Relaxed structures: Cs2InBiI6

In Cs2InBiI6, a fraction x of the Cs atoms was replaced by Rb. Every composition used one cell of 10 atoms with 2 of these sites, and the atoms and the lattice relaxed.

Cs2InBiI6 (Fm-3m), unstable to distortion according to a learned potential, relaxed in LDA (VASP):
{"group": "Fm-3m", "cell": {"a": 12.159}, "sites": [["Bi", "4a", 0, 0, 0], ["Cs", "8c", 0.25, 0.25, 0.25], ["I", "24e", 0, 0, 0.2491], ["In", "4b", 0, 0, 0.5]]}

Cs2InBiI6 (Fm-3m), unstable to distortion according to a learned potential, relaxed in r2SCAN-L (VASP):
{"group": "Fm-3m", "cell": {"a": 12.584}, "sites": [["Bi", "4a", 0, 0, 0], ["Cs", "8c", 0.25, 0.25, 0.25], ["I", "24e", 0, 0, 0.2447], ["In", "4b", 0, 0, 0.5]]}

CsRbInBiI6 (F-43m), unstable to distortion according to a learned potential, relaxed in PBEsol (GPAW):
{"group": "F-43m", "cell": {"a": 12.366}, "sites": [["Bi", "4a", 0, 0, 0], ["Cs", "4c", 0.25, 0.25, 0.25], ["I", "24f", 0, 0, 0.2472], ["In", "4b", 0, 0, 0.5], ["Rb", "4d", 0.25, 0.25, 0.75]]}

CsRbInBiI6 (F-43m), unstable to distortion according to a learned potential, relaxed in r2SCAN (VASP):
{"group": "F-43m", "cell": {"a": 12.557}, "sites": [["Bi", "4a", 0, 0, 0], ["Cs", "4c", 0.25, 0.25, 0.25], ["I", "24f", 0, 0, 0.2454], ["In", "4b", 0, 0, 0.5], ["Rb", "4d", 0.25, 0.25, 0.75]]}

CsRbInBiI6 (F-43m), unstable to distortion according to a learned potential, relaxed in LDA (VASP):
{"group": "F-43m", "cell": {"a": 12.151}, "sites": [["Bi", "4a", 0, 0, 0], ["Cs", "4c", 0.25, 0.25, 0.25], ["I", "24f", 0, 0, 0.2492], ["In", "4b", 0, 0, 0.5], ["Rb", "4d", 0.25, 0.25, 0.75]]}

CsRbInBiI6 (F-43m), unstable to distortion according to a learned potential, relaxed in r2SCAN-L (VASP):
{"group": "F-43m", "cell": {"a": 12.564}, "sites": [["Bi", "4a", 0, 0, 0], ["Cs", "4c", 0.25, 0.25, 0.25], ["I", "24f", 0, 0, 0.2449], ["In", "4b", 0, 0, 0.5], ["Rb", "4d", 0.25, 0.25, 0.75]]}

Rb2InBiI6 (Fm-3m), unstable to distortion according to a learned potential, relaxed in PBEsol (GPAW):
{"group": "Fm-3m", "cell": {"a": 12.345}, "sites": [["Bi", "4a", 0, 0, 0], ["I", "24e", 0, 0, 0.2475], ["In", "4b", 0, 0, 0.5], ["Rb", "8c", 0.25, 0.25, 0.25]]}

Rb2InBiI6 (Fm-3m), unstable to distortion according to a learned potential, relaxed in r2SCAN (VASP):
{"group": "Fm-3m", "cell": {"a": 12.536}, "sites": [["Bi", "4a", 0, 0, 0], ["I", "24e", 0, 0, 0.2456], ["In", "4b", 0, 0, 0.5], ["Rb", "8c", 0.25, 0.25, 0.25]]}

Rb2InBiI6 (Fm-3m), unstable to distortion according to a learned potential, relaxed in LDA (VASP):
{"group": "Fm-3m", "cell": {"a": 12.141}, "sites": [["Bi", "4a", 0, 0, 0], ["I", "24e", 0, 0, 0.2493], ["In", "4b", 0, 0, 0.5], ["Rb", "8c", 0.25, 0.25, 0.25]]}

Rb2InBiI6 (Fm-3m), unstable to distortion according to a learned potential, relaxed in r2SCAN-L (VASP):
{"group": "Fm-3m", "cell": {"a": 12.543}, "sites": [["Bi", "4a", 0, 0, 0], ["I", "24e", 0, 0, 0.2451], ["In", "4b", 0, 0, 0.5], ["Rb", "8c", 0.25, 0.25, 0.25]]}
